Relaxed structures: ZrNbCSi

In ZrNbCSi, every C atom was replaced by B or Ge. Each began in the structure of ZrNbCSi, and the atoms and the lattice relaxed within its symmetry.

ZrNbCSi (R3m), unstable to distortion according to a learned potential, relaxed in PBE (GPAW):
{"group": "R3m", "cell": {"a": 3.236, "c": 20.008}, "sites": [["C", "3a", 0, 0, 0.2535], ["Nb", "3a", 0, 0, 0.9792], ["Si", "3a", 0, 0, 0.7458], ["Zr", "3a", 0, 0, 0.5215]]}

ZrNbBSi (R3m), held on the lattice of ZrNbCSi, relaxed in PBE (GPAW):
{"group": "R3m", "cell": {"a": 3.236, "c": 20.009}, "sites": [["B", "3a", 0, 0, 0.7458], ["Nb", "3a", 0, 0, 0.0161], ["Si", "3a", 0, 0, 0.2546], ["Zr", "3a", 0, 0, 0.4835]]}
